Relaxed structures from a DFT study of interstitial Cr in BN (F-43m)

They can include metastable forms and reference structures, such as a clean host or a free molecule. Learned potentials proposed many of the starting structures, and made any amorphous part.

A periodic cell (B64CrN64, charge +3, net moment 1 μB), relaxed in r2SCAN with forces of up to 0.23 eV/Å left:
129
Lattice="-7.2194 0 7.2194 0 7.2194 7.2194 -7.2194 7.2194 0" pbc="T T T"
B -1.788 1.766 0.033
B -3.624 3.611 0.024
B -7.207 7.207 0.004
B -1.784 0.01 1.79
B -3.59 1.795 1.815
B -5.351 3.61 1.754
B -1.792 3.603 1.815
B -7.177 5.445 1.759
N -2.691 2.696 2.708
N -4.479 4.505 2.683
N -6.307 6.311 2.708
N -8.111 8.111 2.711
B -6.937 3.608 3.342
B -3.623 0.01 3.63
B -5.375 1.764 3.625
B -3.584 3.598 3.609
B -5.354 5.426 3.575
B -1.799 5.404 3.615
B -7.181 7.247 3.599
B -3.613 7.198 3.603
B -9.012 9.024 3.617
B -5.419 9.012 3.602
B -7.215 10.82 3.615
N -6.187 4.423 4.409
N -4.486 2.68 4.51
N -2.701 4.502 4.513
N -4.51 6.305 4.513
N -9.924 8.118 4.518
N -6.307 8.117 4.517
N -8.115 9.918 4.517
Cr -8.039 4.434 4.612
N -8.112 6.38 4.559
B -5.368 3.564 5.418
B -3.601 5.399 5.416
B -12.632 7.213 5.429
B -5.385 7.235 5.41
B -1.803 7.189 5.421
B -10.82 9.017 5.427
B -7.215 9.028 5.42
B -3.662 8.954 5.408
B -9.019 10.821 5.418
B -5.422 10.82 5.417
B -7.215 12.625 5.418
B -10.862 5.425 5.453
B -9.062 7.269 5.459
B -7.253 5.718 5.729
N -6.32 2.707 6.312
N -4.511 4.501 6.316
N -9.927 6.315 6.326
N -2.704 6.298 6.321
N -11.729 8.117 6.321
N -8.121 8.129 6.338
N -4.512 8.102 6.325
N -9.924 9.919 6.322
N -6.311 9.919 6.321
N -8.115 11.721 6.319
N -6.242 6.386 6.387
N -8.036 4.622 6.452
B -12.626 5.419 7.217
B -10.838 7.224 7.234
B -3.595 7.198 7.225
B -12.628 9.013 7.226
B -9.033 9.025 7.228
B -5.41 9.02 7.221
B -10.827 10.812 7.22
B -7.214 10.823 7.213
B -9.016 12.619 7.216
B -7.177 3.603 7.267
B -5.377 5.396 7.257
B -9.046 5.45 7.283
B -7.224 7.272 7.289
N -8.114 2.703 8.119
N -9.917 4.504 8.121
N -6.293 4.51 8.145
N -11.725 6.313 8.122
N -4.497 6.305 8.134
N -13.531 8.115 8.122
N -9.928 8.117 8.127
N -6.305 8.123 8.138
N -2.697 8.105 8.131
N -11.732 9.917 8.122
N -8.115 9.914 8.123
N -4.493 9.914 8.116
N -9.923 11.718 8.123
N -6.297 11.726 8.112
N -8.112 13.529 8.121
N -8.119 6.337 8.155
B -10.812 5.415 9.021
B -3.623 5.391 9.008
B -12.622 7.222 9.017
B -9.031 7.217 9.041
B -5.405 7.204 9.041
B -14.426 9.018 9.027
B -10.839 9.006 9.015
B -7.222 8.993 9.006
B -12.63 10.813 9.032
B -9.039 10.788 8.99
B -7.211 5.411 9.05
N -8.114 4.505 9.931
N -9.924 6.309 9.929
N -6.308 6.31 9.939
N -11.731 8.111 9.924
N -8.117 8.112 9.93
N -4.496 8.105 9.933
N -13.533 9.916 9.927
N -9.928 9.91 9.922
N -6.248 9.853 9.857
N -11.732 11.72 9.926
N -8.087 11.718 9.866
N -9.947 13.553 9.904
B -9.13 12.72 10.717
B -7.215 7.204 10.841
B -9.061 8.954 10.801
B -10.883 10.779 10.787
B -12.637 12.623 10.841
N -8.118 6.306 11.735
N -9.946 8.085 11.731
N -6.314 8.115 11.736
N -11.74 9.902 11.729
N -13.532 11.721 11.736
N -9.992 11.685 11.734
N -11.725 13.528 11.74
N -8.215 9.795 11.797
B -9.319 10.517 12.578
B -7.21 8.973 12.674
N -11.729 11.721 13.542
N -13.53 13.529 13.538
N -8.121 8.096 13.553
N -9.989 9.857 13.596

A periodic cell (B64CrN64), relaxed in r2SCAN with forces of up to 0.11 eV/Å left:
129
Lattice="-7.2194 0 7.2194 0 7.2194 7.2194 -7.2194 7.2194 0" pbc="T T T"
B -5.402 5.404 0.033
B -7.214 7.205 0.035
B -3.537 1.85 1.785
B -5.385 3.656 1.798
B -7.211 5.412 1.828
B -9.012 7.22 1.826
B -5.404 7.217 1.825
B -7.209 9.024 1.826
N -2.675 2.728 2.718
N -4.48 4.538 2.72
N -6.308 6.316 2.727
N -8.113 8.122 2.727
B -5.203 2.059 3.515
B -7.19 3.629 3.641
B -3.571 3.642 3.628
B -9.012 5.411 3.632
B -5.4 5.422 3.631
B -1.824 5.393 3.641
B -10.8 7.22 3.633
B -7.211 7.218 3.631
B -3.6 7.22 3.629
B -9.012 9.026 3.63
B -5.404 9.024 3.631
B -7.216 10.816 3.645
N -6.304 4.527 4.544
N -2.71 4.508 4.542
N -8.113 6.316 4.529
N -4.504 6.319 4.533
N -9.916 8.121 4.533
N -6.309 8.121 4.532
N -8.12 9.918 4.539
N -4.463 2.739 4.564
B -8.999 3.599 5.425
B -5.415 3.615 5.449
B -10.809 5.413 5.433
B -7.208 5.413 5.435
B -3.614 5.413 5.442
B -9.018 7.215 5.433
B -5.403 7.221 5.43
B -10.82 9.012 5.444
B -7.214 9.021 5.435
B -9.026 10.82 5.441
B -5.402 10.818 5.443
B -12.618 7.184 5.484
B -1.825 7.211 5.459
B -7.222 12.58 5.491
N -6.31 2.695 6.333
N -8.105 4.509 6.332
N -4.514 4.512 6.345
N -9.912 6.314 6.335
N -6.309 6.31 6.326
N -2.714 6.312 6.347
N -11.721 8.113 6.343
N -8.124 8.118 6.328
N -4.49 8.13 6.319
N -9.933 9.925 6.333
N -6.307 9.933 6.328
N -8.13 11.714 6.356
B -9.005 1.804 7.236
B -10.803 3.622 7.224
B -7.207 3.608 7.241
B -9.003 5.415 7.242
B -5.421 5.407 7.241
B -10.828 7.218 7.235
B -7.213 7.2 7.211
B -3.577 7.228 7.216
B -12.63 9.018 7.239
B -9.053 9.02 7.213
B -5.396 9.059 7.197
B -10.836 10.827 7.248
B -7.21 10.84 7.232
B -9.027 12.632 7.253
N -6.291 8.132 8.015
N -8.106 2.709 8.139
N -9.906 4.518 8.136
N -11.72 6.315 8.142
N -4.479 6.303 8.117
N -13.53 8.116 8.144
N -9.95 8.118 8.115
N -2.677 8.132 8.124
N -11.736 9.926 8.142
N -4.486 9.948 8.117
N -8.154 9.977 8.089
N -9.933 11.737 8.146
N -6.305 11.737 8.135
N -6.311 4.516 8.155
N -8.104 6.32 8.152
N -8.119 13.53 8.151
B -5.222 7.339 8.83
B -7.439 9.024 8.919
B -9.005 3.615 9.045
B -10.809 5.425 9.043
B -9.051 7.219 9.031
B -10.833 9.027 9.039
B -7.228 5.397 9.098
B -12.63 10.83 9.051
B -9.042 10.849 9.05
B -10.822 12.628 9.061
N -8.277 8.204 9.826
N -9.925 6.313 9.947
N -11.725 8.121 9.945
N -4.373 8.184 9.891
N -9.945 9.946 9.944
N -8.114 11.732 9.946
N -9.915 13.535 9.947
N -8.136 4.488 9.959
Cr -6.337 8.089 10.003
N -13.53 9.924 9.951
N -6.219 10.071 9.967
N -11.723 11.725 9.954
N -6.401 6.143 10.124
B -9.039 9.031 10.826
B -10.824 10.832 10.848
B -12.621 12.587 10.885
B -7.144 6.921 11.152
N -9.92 8.119 11.748
N -11.719 9.924 11.75
N -8.093 9.904 11.733
N -9.909 11.726 11.749
N -8.21 6.241 11.829
N -13.527 11.687 11.793
N -11.713 13.532 11.753
N -6.399 7.941 11.934
B -10.809 9.027 12.643
B -7.224 8.969 12.674
N -9.904 9.928 13.546
N -8.137 8.109 13.582
N -11.712 11.731 13.553
N -13.526 13.491 13.602

A periodic cell (B140CrN140, charge +2, net moment 2 μB), relaxed in r2SCAN:
281
Lattice="0 -10.829 -7.2194 10.829 7.2194 0 7.2194 0 10.829" pbc="T T T"
N 0.898 -9.927 -6.321
N 2.701 -8.124 -6.323
N 9.923 -4.509 -6.32
B 3.6 -9.022 -5.417
B 1.796 -7.228 -5.422
B 5.409 -7.223 -5.42
B 7.222 -5.413 -5.417
B 9.025 -3.607 -5.416
B 10.824 -1.805 -5.416
N 2.699 -9.923 -4.516
N 0.897 -8.122 -4.514
N 4.504 -8.119 -4.516
N 2.704 -6.322 -4.515
N 6.326 -6.329 -4.513
N 4.556 -4.549 -4.529
N 8.124 -4.513 -4.512
N 6.326 -2.709 -4.511
N 9.925 -2.708 -4.513
B 1.796 -9.025 -3.611
B 3.606 -7.232 -3.61
B 7.226 -7.226 -3.612
B 5.468 -5.469 -3.593
B 1.787 -5.446 -3.632
B 9.029 -5.415 -3.609
B 7.24 -3.618 -3.607
B 10.827 -3.608 -3.608
B 9.027 -1.807 -3.611
B 10.819 -0.008 -3.614
B 3.883 -3.86 -3.486
Cr 2.71 -2.622 -2.792
N 2.7 -8.12 -2.707
N 6.31 -8.118 -2.712
N 4.523 -6.333 -2.697
N 8.13 -6.324 -2.708
N 2.727 -4.594 -2.683
N 6.353 -4.545 -2.691
N 9.927 -4.512 -2.708
N 8.125 -2.712 -2.703
N 11.728 -2.705 -2.708
N 6.324 -0.904 -2.706
N 9.922 -0.905 -2.707
N 8.115 0.899 -2.708
N 11.723 0.898 -2.706
N 4.655 -2.773 -2.643
B 3.599 -9.024 -1.804
B 5.42 -7.234 -1.794
B 3.639 -5.477 -1.751
B 7.25 -5.439 -1.79
B 10.83 -5.414 -1.805
B 9.033 -3.615 -1.8
B 12.628 -3.609 -1.804
B 7.238 -1.812 -1.797
B 10.826 -1.808 -1.804
B 5.434 0.018 -1.82
B 9.016 -0.008 -1.806
B 12.626 -0.012 -1.801
B 7.215 1.809 -1.809
B 10.788 1.769 -1.808
B 1.647 -3.733 -1.679
B 5.515 -3.684 -1.732
B 3.884 -1.93 -1.557
N 4.501 -8.118 -0.899
N 8.115 -8.113 -0.91
N 2.705 -6.333 -0.883
N 6.324 -6.328 -0.894
N 9.929 -6.318 -0.902
N 4.534 -4.543 -0.872
N 8.134 -4.521 -0.893
N 11.729 -4.511 -0.902
N 6.353 -2.727 -0.869
N 9.926 -2.708 -0.9
N 13.53 -2.705 -0.903
N 0.902 -0.905 -0.916
N 4.555 -0.886 -0.868
N 8.12 -0.907 -0.9
N 11.727 -0.905 -0.901
N 6.314 0.903 -0.907
N 9.912 0.89 -0.9
N 8.112 2.709 -0.904
N 9.905 4.513 -0.889
N 2.725 -2.734 -0.822
N 11.685 2.645 -0.842
B 5.394 -9.011 0.003
B 3.608 -7.235 0.019
B 7.22 -7.221 0.007
B 5.436 -5.444 0.03
B 9.033 -5.42 0.007
B 12.63 -5.412 0
B 7.25 -3.626 0.027
B 10.829 -3.612 0.002
B 14.43 -3.607 0.001
B 1.786 -1.781 0.028
B 9.028 -1.809 0.005
B 12.63 -1.809 0.004
B 3.591 0.016 0.01
B 7.221 0.001 -0.002
B 10.823 -0.01 0.004
B 5.406 1.809 -0.007
B 9.011 1.806 -0.001
B 12.633 1.764 0.042
B 7.209 3.614 -0.003
B 10.789 3.615 0.032
B 9.009 5.421 0.004
B 3.639 -3.664 0.062
B 5.467 -1.823 0.053
N 6.304 -8.113 0.906
N 4.513 -6.326 0.916
N 8.124 -6.321 0.907
N 11.728 -6.315 0.903
N 2.709 -4.531 0.921
N 6.327 -4.524 0.917
N 9.929 -4.514 0.907
N 13.531 -4.51 0.903
N 4.523 -2.72 0.917
N 8.131 -2.711 0.915
N 11.728 -2.708 0.905
N 15.333 -2.704 0.904
N 2.702 -0.899 0.902
N 6.325 -0.903 0.913
N 9.923 -0.903 0.905
N 13.533 -0.908 0.91
N 4.502 0.904 0.897
N 8.114 0.905 0.896
N 11.727 0.888 0.916
N 6.307 2.708 0.896
N 9.912 2.71 0.908
N 8.112 4.517 0.902
N 11.724 4.513 0.904
B 7.2 -9.006 1.805
B 5.413 -7.222 1.817
B 9.022 -7.218 1.807
B 7.227 -5.423 1.816
B 10.828 -5.414 1.807
B 5.423 -3.624 1.821
B 9.03 -3.613 1.811
B 12.63 -3.609 1.806
B 16.232 -3.603 1.806
B 3.603 -1.805 1.812
B 7.225 -1.807 1.812
B 10.828 -1.806 1.805
B 14.435 -1.807 1.811
B 1.794 0.007 1.81
B 5.404 0.004 1.803
B 9.02 0.006 1.797
B 12.634 -0.01 1.815
B 7.21 1.809 1.795
B 10.825 1.809 1.806
B 14.443 1.788 1.827
B 9.013 3.619 1.805
B 12.63 3.608 1.815
B 10.82 5.423 1.809
N 6.311 -9.924 2.706
N 8.118 -8.12 2.708
N 6.317 -6.319 2.715
N 9.924 -6.315 2.711
N 4.512 -4.518 2.714
N 8.121 -4.513 2.712
N 11.727 -4.509 2.712
N 15.335 -4.508 2.706
N 6.308 -2.708 2.703
N 9.924 -2.703 2.712
N 13.533 -2.707 2.711
N 4.498 -0.9 2.696
N 8.114 -0.893 2.7
N 11.73 -0.902 2.708
N 15.339 -0.905 2.713
N 6.302 0.91 2.695
N 9.923 0.916 2.692
N 13.537 0.896 2.715
N 8.115 2.715 2.695
N 11.73 2.71 2.705
N 9.924 4.518 2.702
N 13.533 4.511 2.704
N 11.728 6.319 2.705
B 9.015 -9.023 3.605
B 7.217 -7.22 3.612
B 10.823 -7.22 3.604
B 5.413 -5.419 3.616
B 9.019 -5.413 3.611
B 12.63 -5.412 3.605
B 7.204 -3.611 3.597
B 10.826 -3.606 3.608
B 14.438 -3.607 3.607
B 18.039 -3.603 3.608
B 5.392 -1.802 3.596
B 9.014 -1.791 3.589
B 12.637 -1.801 3.606
B 16.241 -1.803 3.612
B 3.596 0.003 3.606
B 7.2 0.013 3.587
B 10.83 0.022 3.586
B 14.441 -0.003 3.615
B 5.403 1.808 3.605
B 9.021 1.828 3.585
B 12.636 1.807 3.609
B 10.829 3.62 3.604
B 14.435 3.608 3.613
B 12.63 5.418 3.61
N 8.12 -6.315 4.516
N 11.725 -6.316 4.511
N 6.312 -4.511 4.514
N 9.921 -4.498 4.522
N 13.535 -4.509 4.512
N 4.504 -2.705 4.507
N 8.084 -2.693 4.481
N 11.73 -2.702 4.513
N 15.341 -2.707 4.512
N 6.279 -0.889 4.481
N 9.92 -0.858 4.472
N 13.536 -0.903 4.515
N 17.145 -0.902 4.514
N 4.496 0.91 4.504
N 8.103 0.94 4.473
N 11.733 0.909 4.506
N 15.34 0.901 4.516
N 9.927 2.721 4.495
N 13.534 2.709 4.51
N 11.731 4.516 4.508
N 13.53 6.32 4.509
B 9.012 0.085 5.331
B 7.213 -5.416 5.411
B 10.814 -5.43 5.399
B 5.402 -3.61 5.41
B 8.98 -3.581 5.378
B 12.656 -3.597 5.397
B 7.155 -1.791 5.357
B 10.834 -1.76 5.359
B 14.45 -1.802 5.408
B 5.387 0.012 5.404
B 12.642 0.009 5.407
B 16.243 -0.001 5.413
B 7.205 1.824 5.405
B 10.832 1.832 5.391
B 14.437 1.807 5.412
B 9.031 3.613 5.41
B 12.634 3.616 5.412
B 14.43 5.418 5.413
N 9.796 -2.542 6.167
N 7.991 -0.79 6.205
N 8.123 -4.5 6.322
N 6.307 -2.699 6.31
N 11.729 -0.904 6.319
N 15.342 -0.903 6.318
N 6.28 0.932 6.306
N 9.921 0.945 6.272
N 13.536 0.904 6.315
N 17.143 0.903 6.317
N 11.732 2.714 6.311
N 15.336 2.708 6.315
N 13.533 4.516 6.315
N 15.332 6.323 6.313
B 8.978 -1.475 6.892
B 7.186 -3.627 7.214
B 12.684 -1.789 7.203
B 14.445 0.005 7.214
B 7.156 0.059 7.207
B 10.833 0.058 7.174
B 9.012 1.829 7.206
B 12.637 1.816 7.212
B 16.23 1.798 7.216
B 10.83 3.613 7.217
B 14.433 3.614 7.215
B 16.229 5.42 7.215
N 9.795 -0.751 7.955
N 6.307 -0.894 8.114
N 8.083 0.937 8.108
N 11.729 0.905 8.114
N 9.922 2.709 8.118
N 13.534 2.711 8.119
N 17.125 2.693 8.123
N 15.335 4.514 8.121
N 8.029 -2.777 8.192
B 7.185 -1.798 9.04
B 8.978 0.038 8.994
B 10.823 1.81 9.017
B 12.628 3.613 9.02
B 16.226 3.609 9.025
B 14.431 5.419 9.022
N 9.918 0.895 9.909
N 11.724 2.707 9.922
N 13.53 4.514 9.925

A periodic cell (B140CrN140), relaxed in r2SCAN:
281
Lattice="0 -10.829 -7.2194 10.829 7.2194 0 7.2194 0 10.829" pbc="T T T"
N 0.903 -9.929 -6.314
N 2.712 -8.119 -6.302
N 9.936 -4.509 -6.322
B 5.6 -7.099 -5.634
B 7.288 -5.365 -5.461
B 3.585 -9.048 -5.356
B 1.76 -7.221 -5.431
B 9.043 -3.592 -5.422
B 10.826 -1.805 -5.415
N 6.451 -6.251 -4.568
N 2.535 -6.228 -4.635
N 2.669 -9.963 -4.494
N 0.885 -8.133 -4.509
Cr 4.478 -6.349 -4.453
N 8.154 -4.481 -4.522
N 4.602 -4.358 -4.491
N 6.346 -2.671 -4.521
N 9.93 -2.702 -4.513
N 4.416 -8.301 -4.329
B 5.619 -5.153 -3.724
B 1.76 -9.061 -3.593
B 7.24 -7.219 -3.605
B 1.774 -5.403 -3.632
B 9.028 -5.412 -3.609
B 3.63 -3.583 -3.598
B 7.263 -3.563 -3.613
B 10.816 -3.621 -3.604
B 9.033 -1.791 -3.61
B 10.826 0.002 -3.609
B 3.67 -7.524 -3.298
N 6.323 -8.129 -2.698
N 8.126 -6.317 -2.701
N 2.722 -4.532 -2.723
N 6.367 -4.474 -2.673
N 9.918 -4.519 -2.701
N 4.518 -2.686 -2.69
N 8.136 -2.689 -2.703
N 11.701 -2.733 -2.693
N 6.32 -0.895 -2.705
N 9.924 -0.898 -2.702
N 8.121 0.905 -2.708
N 11.721 0.9 -2.704
N 2.6 -8.208 -2.621
N 4.417 -6.499 -2.516
B 3.588 -5.469 -1.781
B 7.23 -5.422 -1.786
B 10.821 -5.423 -1.798
B 1.815 -3.621 -1.814
B 5.41 -3.598 -1.79
B 9.023 -3.611 -1.798
B 12.617 -3.629 -1.791
B 3.612 -1.797 -1.796
B 7.219 -1.796 -1.8
B 10.812 -1.811 -1.794
B 5.414 0.001 -1.802
B 9.021 0.004 -1.802
B 12.591 -0.013 -1.77
B 7.22 1.804 -1.808
B 10.826 1.805 -1.806
B 3.592 -9.09 -1.737
B 5.421 -7.258 -1.747
N 8.123 -8.128 -0.896
N 2.668 -6.332 -0.868
N 6.327 -6.325 -0.884
N 9.923 -6.322 -0.896
N 4.509 -4.524 -0.906
N 8.123 -4.513 -0.894
N 11.72 -4.523 -0.892
N 2.709 -2.712 -0.905
N 6.315 -2.701 -0.896
N 9.915 -2.71 -0.894
N 13.517 -2.742 -0.867
N 0.909 -0.904 -0.902
N 4.511 -0.896 -0.893
N 8.117 -0.898 -0.898
N 11.7 -0.91 -0.878
N 6.315 0.902 -0.901
N 9.921 0.905 -0.899
N 8.133 2.707 -0.914
N 11.732 2.704 -0.905
N 9.94 4.512 -0.912
N 4.509 -8.174 -0.847
B 5.414 -9.049 0.027
B 3.597 -7.236 0.017
B 7.222 -7.226 0.009
B 5.41 -5.42 -0.001
B 9.02 -5.418 0.006
B 12.629 -5.422 0.006
B 3.607 -3.616 -0.003
B 7.213 -3.609 0.003
B 10.82 -3.612 0.004
B 14.434 -3.631 0.021
B 1.807 -1.809 0
B 5.411 -1.801 0.006
B 9.014 -1.803 0.004
B 12.618 -1.811 0.014
B 0.007 0.001 -0.001
B 3.608 0.004 0.011
B 7.215 0.001 0.005
B 10.812 0 0.011
B 5.405 1.794 -0.003
B 9.026 1.805 0.001
B 12.619 1.798 0.012
B 7.256 3.617 -0.036
B 10.834 3.608 -0.006
B 9.047 5.418 -0.016
N 6.319 -8.13 0.911
N 4.504 -6.322 0.902
N 8.118 -6.32 0.906
N 11.727 -6.321 0.905
N 2.702 -4.513 0.903
N 6.307 -4.511 0.899
N 9.919 -4.513 0.904
N 13.533 -4.522 0.91
N 4.507 -2.708 0.902
N 8.113 -2.704 0.902
N 11.72 -2.705 0.903
N 15.341 -2.726 0.919
N 2.704 -0.906 0.906
N 6.312 -0.9 0.907
N 9.913 -0.898 0.907
N 13.525 -0.91 0.913
N 4.508 0.907 0.921
N 8.12 0.903 0.906
N 11.716 0.903 0.913
N 6.349 2.692 0.875
N 9.928 2.707 0.901
N 8.154 4.523 0.875
N 11.731 4.508 0.901
B 7.223 -9.027 1.809
B 5.408 -7.222 1.8
B 9.017 -7.224 1.802
B 7.204 -5.414 1.795
B 10.823 -5.412 1.799
B 5.406 -3.608 1.803
B 9.014 -3.604 1.798
B 12.631 -3.6 1.795
B 16.251 -3.616 1.809
B 3.604 -1.807 1.808
B 7.212 -1.803 1.807
B 10.82 -1.796 1.801
B 14.438 -1.808 1.807
B 1.79 -0.016 1.814
B 5.411 0 1.815
B 9.017 0 1.81
B 12.627 0.003 1.807
B 7.226 1.795 1.818
B 10.824 1.804 1.81
B 14.433 1.805 1.802
B 9.032 3.61 1.799
B 12.632 3.608 1.805
B 10.828 5.41 1.803
N 6.322 -9.928 2.708
N 8.121 -8.124 2.71
N 6.303 -6.316 2.695
N 9.914 -6.318 2.696
N 4.505 -4.511 2.704
N 8.102 -4.506 2.69
N 11.729 -4.488 2.684
N 15.351 -4.512 2.702
N 6.308 -2.704 2.706
N 9.918 -2.692 2.693
N 13.537 -2.7 2.701
N 4.504 -0.906 2.714
N 8.117 -0.904 2.71
N 11.726 -0.893 2.702
N 15.339 -0.901 2.704
N 6.324 0.888 2.718
N 9.921 0.903 2.711
N 13.533 0.905 2.706
N 8.125 2.705 2.707
N 11.727 2.708 2.71
N 9.924 4.51 2.707
N 13.53 4.51 2.711
N 11.717 6.303 2.712
B 9.029 -9.024 3.619
B 7.202 -7.217 3.595
B 10.824 -7.24 3.578
B 5.407 -5.411 3.603
B 8.983 -5.411 3.572
B 12.642 -5.373 3.561
B 7.206 -3.603 3.604
B 10.827 -3.576 3.58
B 14.45 -3.596 3.595
B 5.407 -1.805 3.613
B 9.018 -1.797 3.607
B 12.634 -1.787 3.597
B 16.247 -1.8 3.604
B 3.596 -0.02 3.631
B 7.219 -0.007 3.616
B 10.825 0.004 3.61
B 14.439 0.005 3.605
B 9.023 1.8 3.614
B 12.631 1.806 3.609
B 10.825 3.606 3.612
B 14.433 3.609 3.61
B 12.625 5.406 3.615
B 5.419 1.751 3.652
N 11.75 -6.306 4.379
N 9.887 -4.451 4.448
N 8.083 -6.314 4.478
N 6.305 -4.505 4.504
N 13.551 -4.486 4.487
N 4.504 -2.708 4.514
N 8.109 -2.695 4.507
N 11.734 -2.68 4.487
N 15.349 -2.696 4.504
N 6.312 -0.908 4.519
N 9.924 -0.899 4.511
N 13.539 -0.892 4.506
N 17.143 -0.901 4.507
N 8.121 0.898 4.517
N 11.73 0.904 4.512
N 15.339 0.907 4.508
N 9.923 2.705 4.515
N 13.532 2.707 4.513
N 11.723 4.506 4.517
N 13.522 6.301 4.526
N 4.506 0.849 4.565
B 10.592 -5.409 5.283
B 7.204 -5.405 5.403
B 5.408 -3.606 5.412
B 8.998 -3.58 5.411
B 12.653 -3.552 5.38
B 7.212 -1.8 5.415
B 10.829 -1.797 5.408
B 14.454 -1.783 5.408
B 5.41 -0.025 5.44
B 9.023 -0.001 5.417
B 12.635 0.003 5.412
B 16.246 0.007 5.409
B 7.221 1.799 5.421
B 10.827 1.802 5.416
B 14.437 1.806 5.413
B 9.024 3.605 5.422
B 12.629 3.605 5.417
B 14.431 5.405 5.424
N 8.093 -4.483 6.308
N 6.309 -2.702 6.316
N 9.928 -2.7 6.313
N 8.122 -0.904 6.319
N 11.734 -0.9 6.314
N 15.35 -0.888 6.315
N 6.319 0.89 6.329
N 9.927 0.9 6.318
N 13.536 0.904 6.316
N 17.144 0.908 6.313
N 11.729 2.703 6.319
N 15.339 2.708 6.315
N 13.53 4.504 6.323
N 15.336 6.299 6.336
B 7.211 -3.599 7.213
B 9.026 -1.803 7.219
B 12.642 -1.791 7.22
B 7.223 -0.004 7.224
B 10.829 -0.002 7.219
B 14.441 0.006 7.219
B 9.024 1.8 7.222
B 12.633 1.802 7.219
B 16.244 1.807 7.217
B 10.826 3.603 7.222
B 14.439 3.605 7.22
B 16.244 5.409 7.224
N 8.128 -2.71 8.118
N 6.323 -0.907 8.124
N 9.93 -0.902 8.123
N 8.125 0.899 8.126
N 11.732 0.897 8.12
N 9.925 2.702 8.123
N 13.536 2.704 8.121
N 17.147 2.709 8.117
N 15.345 4.507 8.121
B 7.231 -1.807 9.02
B 9.028 -0.001 9.027
B 10.827 1.795 9.02
B 12.635 3.605 9.018
B 16.254 3.609 9.016
B 14.448 5.412 9.018
N 9.928 0.902 9.932
N 11.73 2.692 9.914
N 13.55 4.517 9.909
